Relaxed structures: MgCdSSe

One point defect at a time was put into MgCdSSe: Se-on-S antisite; S-on-Se antisite. The perfect cell has 36 atoms. Its lattice was held, and the atoms relaxed.

MgCdSSe (P3m1), relaxed in r2SCAN+D3(BJ)-ATM:
{"group": "P3m1", "cell": {"a": 4.157, "c": 6.788}, "sites": [["Cd", "1b", "1/3", "2/3", 0.9851], ["Mg", "1a", 0, 0, 0.5143], ["S", "1b", "1/3", "2/3", 0.6114], ["Se", "1a", 0, 0, 0.1353]]}

A neutral Se-on-S antisite in MgCdSSe (P3m1), 36-atom cell, relaxed in r2SCAN:
{"group": "R3m", "cell": {"a": 12.527, "c": 20.449}, "sites": [["Cd", "3a", 0, 0, 0.218], ["Cd", "3a", 0, 0, 0.551], ["Cd", "3a", 0, 0, 0.8874], ["Cd", "18c", 0.001, 0.3335, 0.8838], ["Mg", "9b", 0.1031, 0.5515, 0.3917], ["Mg", "9b", 0.111, 0.2219, 0.3936], ["Mg", "9b", 0.1111, 0.2221, 0.0609], ["S", "3a", 0, 0, 0.0933], ["S", "3a", 0, 0, 0.4263], ["S", "18c", 0.0014, 0.3334, 0.0928], ["Se", "3a", 0, 0, 0.7589], ["Se", "9b", 0.1099, 0.555, 0.6017], ["Se", "9b", 0.11, 0.555, 0.2658], ["Se", "9b", 0.1108, 0.5554, 0.934]]}

A neutral Se-on-S antisite in MgCdSSe (P3m1), 36-atom cell, relaxed in PBE:
{"group": "R3m", "cell": {"a": 12.631, "c": 20.595}, "sites": [["Cd", "3a", 0, 0, 0.2179], ["Cd", "3a", 0, 0, 0.551], ["Cd", "3a", 0, 0, 0.8872], ["Cd", "18c", 0.001, 0.3334, 0.8838], ["Mg", "9b", 0.1027, 0.5513, 0.392], ["Mg", "9b", 0.1109, 0.2219, 0.3938], ["Mg", "9b", 0.1111, 0.2221, 0.0611], ["S", "3a", 0, 0, 0.0932], ["S", "3a", 0, 0, 0.4262], ["S", "18c", 0.0015, 0.3334, 0.0927], ["Se", "3a", 0, 0, 0.7587], ["Se", "9b", 0.11, 0.555, 0.6016], ["Se", "9b", 0.11, 0.555, 0.2658], ["Se", "9b", 0.1109, 0.5554, 0.9339]]}

A neutral Se-on-S antisite in MgCdSSe (P3m1), 36-atom cell, relaxed in r2SCAN+D3(BJ)-ATM:
{"group": "R3m", "cell": {"a": 12.472, "c": 20.365}, "sites": [["Cd", "3a", 0, 0, 0.218], ["Cd", "3a", 0, 0, 0.5509], ["Cd", "3a", 0, 0, 0.8872], ["Cd", "18c", 0.0011, 0.3335, 0.8837], ["Mg", "9b", 0.103, 0.5515, 0.3918], ["Mg", "9b", 0.111, 0.2219, 0.3937], ["Mg", "9b", 0.111, 0.2221, 0.061], ["S", "3a", 0, 0, 0.0933], ["S", "3a", 0, 0, 0.4262], ["S", "18c", 0.0014, 0.3334, 0.0927], ["Se", "3a", 0, 0, 0.7587], ["Se", "9b", 0.11, 0.555, 0.6018], ["Se", "9b", 0.11, 0.555, 0.2659], ["Se", "9b", 0.1108, 0.5554, 0.9341]]}

A neutral S-on-Se antisite in MgCdSSe (P3m1), 36-atom cell, relaxed in r2SCAN:
{"group": "R3m", "cell": {"a": 12.527, "c": 20.449}, "sites": [["Cd", "9b", 0.2163, 0.1081, 0.6639], ["Cd", "9b", 0.2211, 0.1105, 0.9941], ["Cd", "9b", 0.2221, 0.4441, 0.9955], ["Mg", "3a", 0, 0, 0.1717], ["Mg", "3a", 0, 0, 0.5047], ["Mg", "3a", 0, 0, 0.8323], ["Mg", "18c", 0.0005, 0.3335, 0.1715], ["S", "3a", 0, 0, 0.711], ["S", "9b", 0.221, 0.1105, 0.8693], ["S", "9b", 0.2213, 0.1107, 0.5387], ["S", "9b", 0.2222, 0.4444, 0.8709], ["Se", "3a", 0, 0, 0.0451], ["Se", "3a", 0, 0, 0.3784], ["Se", "18c", 0.0006, 0.3327, 0.7115]]}

A neutral S-on-Se antisite in MgCdSSe (P3m1), 36-atom cell, relaxed in PBE:
{"group": "R3m", "cell": {"a": 12.631, "c": 20.595}, "sites": [["Cd", "9b", 0.2163, 0.1081, 0.6639], ["Cd", "9b", 0.2211, 0.1106, 0.994], ["Cd", "9b", 0.2221, 0.4441, 0.9954], ["Mg", "3a", 0, 0, 0.1719], ["Mg", "3a", 0, 0, 0.5049], ["Mg", "3a", 0, 0, 0.8322], ["Mg", "18c", 0.0005, 0.3335, 0.1718], ["S", "3a", 0, 0, 0.7108], ["S", "9b", 0.2209, 0.1105, 0.8692], ["S", "9b", 0.2213, 0.1107, 0.5386], ["S", "9b", 0.2222, 0.4444, 0.8707], ["Se", "3a", 0, 0, 0.0451], ["Se", "3a", 0, 0, 0.3784], ["Se", "18c", 0.0006, 0.3327, 0.7114]]}

A neutral S-on-Se antisite in MgCdSSe (P3m1), 36-atom cell, relaxed in r2SCAN+D3(BJ)-ATM:
{"group": "R3m", "cell": {"a": 12.472, "c": 20.365}, "sites": [["Cd", "9b", 0.2163, 0.1081, 0.6638], ["Cd", "9b", 0.2211, 0.1105, 0.9939], ["Cd", "9b", 0.222, 0.4441, 0.9954], ["Mg", "3a", 0, 0, 0.1718], ["Mg", "3a", 0, 0, 0.5048], ["Mg", "3a", 0, 0, 0.8323], ["Mg", "18c", 0.0005, 0.3335, 0.1716], ["S", "3a", 0, 0, 0.7111], ["S", "9b", 0.2209, 0.1105, 0.8692], ["S", "9b", 0.2214, 0.1107, 0.5386], ["S", "9b", 0.2222, 0.4444, 0.8708], ["Se", "3a", 0, 0, 0.0453], ["Se", "3a", 0, 0, 0.3786], ["Se", "18c", 0.0006, 0.3327, 0.7116]]}
